Orthorhombic SmCr4Si from first principles

The starting structure is that of GdCo4B (P6/mmm), with Gd replaced by Sm, Co replaced by Cr, and B replaced by Si.

VASP relaxed the atoms and the lattice in PBE, with PBE PAW potentials (Si, Cr_pv, Sm_3), a 520 eV cutoff, Gaussian smearing of 0.1 eV and 5×4×3 k-points along the computed cell's own vectors. The spins are collinear and spin–orbit coupling is left out, so no moment has an orbital part. An atom's moment is the part within a sphere round it, so the atoms' moments needn't add up to the cell's. In a test, such moments on V to Ni lay typically 0.2 to 0.4 μB from measured ordered moments. In a test, a search of spin orders like the one below ended with antiparallel spins for three in four known antiferromagnets, and with parallel ones for seven in eight ferromagnets.

Computing times, on virtual CPUs of a shared server
Method | k-points | Work | Runs | Total CPU time
PBE (VASP) | 5×4×3 | 1 cell of 24 atoms, relaxed | 10 | 13 h
A total includes any relaxation, mostly from another method's geometry, and further runs for band edges, spin states, other properties or references, whose cells and meshes can differ.

The 4f electrons of Sm are frozen in the core, as in Sm³⁺, so no computed moment includes theirs. By Hund's rules the free ion has 0.71 μB, from spin and orbit together, and a crystal's field can lower that. The PBE formation energy is against the pure elements, each relaxed by the same method, and has no fitted corrections. In a test on known compounds, such values lay typically 0.05 eV per atom from measured enthalpies, and over 0.18 in one case of ten.

Property | Method and value
Net spin moment of the 24-atom cell, without the 4f electrons of Sm | PBE gives 0.00 μB
Formation energy | PBE gives 0.079 eV/atom
Volume | PBE gives 15.35 Å³ per atom

In PBE the state given has antiparallel spins that cancel, and no gap or one of under 0.1 eV. Its spins started with sizes of 3 μB on Cr. The cell was doubled to hold this order. The crystal was first relaxed from a start with parallel spins, and two other patterns of signs were then tried at that geometry. The lower lay 1 meV per atom of Cr below the first state, so it was relaxed in its turn and is the one given. The first had no atom with a moment of 0.1 μB or more, with a net moment of 0.00 μB for this cell. So small a difference leaves the true order open. The relaxation kept the symmetry of the atoms and their starting spins. Any distortions of under 0.02 Å were then averaged out. The crystal started in the space group P6/mmm and ended in Cmmm. That change may belong to this one state at 0 K, and need not be seen in a sample.

As the formation energy is positive, the crystal is unstable against its elements in this method.

The crystal is orthorhombic (Cmmm). Its 24-atom cell in extended XYZ format, in Å:
24
Lattice="-5.2507 0 0 0 0 -7.7712 0 -9.0312 0" pbc="T T T"
Si 0 -5.991 -3.886
Si -2.625 -7.555 -3.886
Si -2.625 -1.476 -3.886
Si 0 -3.04 -3.886
Cr -2.625 -7.536 0
Cr 0 -6.01 0
Cr -1.313 -6.773 -5.837
Cr -2.625 0 -5.859
Cr -3.938 -6.773 -5.837
Cr -1.313 -6.773 -1.934
Cr -2.625 0 -1.913
Cr -3.938 -6.773 -1.934
Cr 0 -3.021 0
Cr -2.625 -1.495 0
Cr -3.938 -2.258 -5.837
Cr 0 -4.516 -5.859
Cr -1.313 -2.258 -5.837
Cr -3.938 -2.258 -1.934
Cr 0 -4.516 -1.913
Cr -1.313 -2.258 -1.934
Sm 0 0 -3.886
Sm 0 0 0
Sm -2.625 -4.516 -3.886
Sm -2.625 -4.516 0

Spin moments in μB, without the 4f electrons of Sm, in the same order of atoms:
PBE: 0.00 0.00 0.00 0.00 0.00 0.00 0.98 0.00 −0.98 −0.98 0.00 0.98 0.00 0.00 −0.98 0.00 0.98 0.98 0.00 −0.98 0.00 0.00 0.00 0.00